Crystal record: PtIn4 (Im-3m)

PtIn4 was built from PtHg4 (Im-3m) by replacing Hg by In.

Method
We optimised the atoms and lattice with plane-wave PBEsol in VASP, keeping the symmetry. For comparison we relaxed it with the machine-learned potential SevenNet-0.

Computing times, on virtual CPUs of a shared server
Method | k-points | One run
PBEsol (VASP) | 8×8×8 | 43 s on 1 CPU
r2SCAN (VASP) | 8×8×8 | 3.6 min on 1 CPU
SevenNet-0 | n/a | under 1 s on 1 CPU
One run is the wall time to compute the 5-atom cell from scratch, at fixed geometry with those k-points, plus any analysis of its bands, orbitals and charges, which differs between methods.

A machine-learned potential finds that this structure, once disturbed, distorts and gains at least 91 meV per atom. The plasma energy is the unscreened one, from the bands' slopes on the Fermi surface, which was sampled on a fine grid of its own, and not on the k-mesh. It is not the plasmon's energy, which is shifted by transitions between bands. Among metals that have been measured, Drude fits to optical data mostly come within 10% of such values for simple and noble metals. They are up to about 40% lower for transition metals and their compounds, and lower still for strongly correlated ones. Spin-orbit coupling can matter with Pt: in tests on metals with 5d elements, it lowered the plasma energy by 5% typically and 17% at most. The product ρλ of resistivity and mean free path follows from the Fermi surface alone, which was sampled on a fine grid of its own, and not on the k-mesh. It assumes one mean free path λ for all electrons, and gives neither ρ nor λ by itself. The smaller it is, the less resistivity a thin film's or wire's surfaces add. As a guide to real films it is rough: among metals that have been measured, fits to resistivity against thickness match it for some, and are larger for most, at times tenfold. Spin-orbit coupling can matter with Pt: in tests on W and Pt, it raised ρλ by 10 to 25%.

Structure
Cubic, Im-3m (No. 229), with a = 6.279 Å
Pt 2a (0, 0, 0)
In 8c (1/4, 1/4, 1/4)

Properties
Property | Method and value
Formation energy (eV/atom) | PBEsol gives −0.095, SevenNet-0 gives −0.218
Volume per atom (Å³) | PBEsol gives 24.76, SevenNet-0 gives 25.74
Drude plasma energy (mean over directions), in eV | PBEsol gives 7.58
Resistivity times mean free path, ρλ (mean over directions), in 10⁻¹⁶ Ω m² | PBEsol gives 9.0

It has no band gap in PBEsol, and the states at the Fermi level are mainly In p and Pt d.

Stability
At 0 K, PBEsol finds it unstable, with imaginary vibration at the zone centre (down to 37i cm⁻¹).